Computed properties of Ca2LaIrO6 (R-3)

Ca2LaIrO6 was built from Ba2LaIrO6 (R-3) by replacing Ba by Ca.

Method
Structure relaxed by PBE in the program VASP. Relaxed separately: the machine-learned potential MACE-MPA-0.

Computing times, on virtual CPUs of a shared server
Method | k-points | One run
PBE (VASP) | 6×6×6 | 3 min on 4 CPUs
MACE-MPA-0 | n/a | under 1 s on 1 CPU
One run is the wall time to compute the 10-atom cell from scratch, at fixed geometry with those k-points, plus any analysis of its bands, orbitals and charges, which differs between methods.

The density of states is a broadened average over interpolated bands, and can be 20% or more from the value at the Fermi level itself. PBE often misses the gap of magnetic compounds like this one. The spins were started parallel, and another order may lie lower.

Structure
The crystal is trigonal (R-3). Its primitive cell in POSCAR format:
Ca2LaIrO6
1.0
2.9842 -1.7229 4.676
0 3.4459 4.676
-2.9842 -1.7229 4.676
O Ca La Ir
6 2 1 1
Direct
0.1621 0.3857 0.7009
0.7009 0.1621 0.3857
0.3857 0.7009 0.1621
0.8379 0.6143 0.2991
0.2991 0.8379 0.6143
0.6143 0.2991 0.8379
0.28 0.28 0.28
0.72 0.72 0.72
0 0 0
0.5 0.5 0.5

Properties
Property | PBE | MACE-MPA-0
Formation energy (eV/atom) | −2.298 | −2.445
Spin moment per atom (μB) | 0.20 | n/a
Volume per atom (Å³) | 14.43 | 14.37
Bulk modulus (GPa) | n/a | 119
Density of states at E_F (states/eV per atom) | 0.40 | n/a

It has no band gap in PBE, and the states at the Fermi level are mainly Ir d and O p.

Stability
At 0 K, MACE-MPA-0 finds no imaginary vibration in a supercell of 80 atoms.